Relaxed structures: K4PdP2S8

The amount of Te in K4PdP2S8 was varied, by putting it in place of one S atom (site 1 of 4) in cells of 30 and 15 atoms. In each cell the atoms and the lattice relaxed.

Te substituting for S (site 1 of 4) in K4PdP2S8 (P-1), 6.25% Te, relaxed in r2SCAN (VASP):
30
Lattice="-5.7413 6.9031 -0.0023 7.1047 6.9589 -0.0349 5.2267 -0.2048 -9.0874" pbc="T T T"
S 4.11 6.449 -7.816
S 10.425 6.505 -7.849
K 1.744 8.819 -7.822
K 8.164 9.102 -7.833
S 4.309 3.097 -7.412
S 0.437 5.402 -7.367
Te 7.25 5.391 -7.394
S 5.053 10.068 -7.437
P 5.607 11.877 -6.769
P 4.909 4.876 -6.695
K 4.284 1.468 -4.775
K 4.978 8.368 -4.816
S 5.389 12.069 -4.775
S 4.637 5.089 -4.708
S 1.12 1.7 -4.377
S 1.798 8.731 -4.437
K 1.49 5.378 -4.23
K 7.938 5.44 -4.066
P 0.973 1.789 -2.372
P 1.638 8.768 -2.428
S -0.282 8.243 -1.813
S 6.159 8.218 -1.784
S 1.536 3.563 -1.624
S 2.206 10.522 -1.626
S 2.642 7.205 -1.498
S -3.796 7.134 -1.381
K 4.77 4.526 -1.257
K -1.583 4.527 -1.244
Pd 0.765 6.948 -0.111
Pd 1.377 13.818 -0.082

Te substituting for S (site 1 of 4) in K4PdP2S8 (P-1), 6.25% Te, relaxed in PBEsol (VASP):
30
Lattice="-5.6665 6.8559 0.0098 6.9661 6.8731 -0.077 5.1789 -0.2025 -9.0901" pbc="T T T"
S 4.068 6.377 -7.863
S 10.212 6.424 -7.934
K 8.022 9.044 -7.869
K 1.722 8.757 -7.833
S 4.939 9.932 -7.476
S 4.276 3.012 -7.44
Te 7.215 5.338 -7.432
S 0.44 5.389 -7.384
P 5.476 11.758 -6.814
P 4.87 4.806 -6.725
K 4.903 8.266 -4.869
K 4.241 1.459 -4.791
S 5.265 11.962 -4.817
S 4.568 5.031 -4.735
S 1.121 1.701 -4.372
S 1.778 8.664 -4.441
K 1.461 5.343 -4.215
K 7.791 5.38 -4.091
P 0.956 1.792 -2.361
P 1.613 8.699 -2.426
S -0.301 8.13 -1.81
S 5.999 8.114 -1.825
S 1.5 3.577 -1.601
S 2.139 10.475 -1.621
S 2.638 7.152 -1.476
K 4.679 4.425 -1.279
S -3.747 7.085 -1.341
K -1.575 4.459 -1.217
Pd 6.951 6.828 -0.136
Pd 0.761 6.872 -0.128

Te substituting for S (site 1 of 4) in K4PdP2S8 (P-1), 12.5% Te, relaxed in r2SCAN (VASP):
15
Lattice="6.4069 0.0629 -0.0183 0.7215 7.0122 -0.0334 1.194 0.2221 9.159" pbc="T T T"
K 2.305 2.215 1.24
S 5.331 6.756 1.192
S 5.562 3.4 1.681
Te 2.054 5.679 1.697
P 6.116 5.203 2.369
K 5.458 1.734 4.318
S 5.798 5.465 4.341
S 2.293 2.052 4.728
K 2.641 5.765 5.106
P 2.146 2.085 6.734
S 6.642 1.581 7.324
S 2.694 3.84 7.547
S 3.171 0.528 7.672
K 5.957 4.792 7.924
Pd 2.002 7.22 9.005

Te substituting for S (site 1 of 4) in K4PdP2S8 (P-1), 12.5% Te, relaxed in PBEsol (VASP):
15
Lattice="6.2724 0.039 -0.0451 0.6808 6.9583 -0.0539 1.1299 0.1931 9.1312" pbc="T T T"
S 5.164 6.677 1.12
K 2.232 2.217 1.217
S 5.416 3.31 1.63
Te 2.034 5.647 1.646
P 5.965 5.13 2.311
K 5.326 1.68 4.258
S 5.639 5.402 4.287
S 2.22 2.023 4.708
K 2.538 5.704 5.077
P 2.068 2.058 6.719
S 6.432 1.5 7.285
S 2.591 3.829 7.539
S 3.099 0.502 7.67
K 5.777 4.675 7.888
Pd 1.892 7.13 8.945
